Relaxed structures: HfTiO4

Biaxial strain was applied to HfTiO4 in the (001) plane. Positive strain is tensile. The atoms and the rest of the lattice relaxed, so that the only stress is the imposed one.

HfTiO4 (P-421m), -1.2% biaxial strain in the (001) plane, relaxed in PBEsol:
{"group": "P-42_1m", "cell": {"a": 4.655, "c": 6.207}, "sites": [["Hf", "2c", 0, 0.5, 0.129], ["O", "4e", 0.19, 0.69, 0.8625], ["O", "4e", 0.1997, 0.6997, 0.3883], ["Ti", "2c", 0, 0.5, 0.6188]]}

HfTiO4 (P-421m), +1.2% biaxial strain in the (001) plane, relaxed in PBEsol:
{"group": "P-42_1m", "cell": {"a": 4.768, "c": 6.115}, "sites": [["Hf", "2c", 0, 0.5, 0.1272], ["O", "4e", 0.1911, 0.6911, 0.8621], ["O", "4e", 0.1978, 0.6978, 0.389], ["Ti", "2c", 0, 0.5, 0.6173]]}

HfTiO4 (P-421m), +2.4% biaxial strain in the (001) plane, relaxed in PBEsol:
{"group": "P-42_1m", "cell": {"a": 4.824, "c": 6.077}, "sites": [["Hf", "2c", 0, 0.5, 0.126], ["O", "4e", 0.1914, 0.6914, 0.8621], ["O", "4e", 0.1964, 0.6964, 0.3896], ["Ti", "2c", 0, 0.5, 0.6163]]}

HfTiO4 (P-421m), +2.4% biaxial strain in the (001) plane, other dimensions held, relaxed in PBEsol:
{"group": "P-42_1m", "cell": {"a": 4.824, "c": 6.158}, "sites": [["Hf", "2c", 0, 0.5, 0.1248], ["O", "4e", 0.1909, 0.6909, 0.8624], ["O", "4e", 0.1952, 0.6952, 0.3898], ["Ti", "2c", 0, 0.5, 0.6145]]}
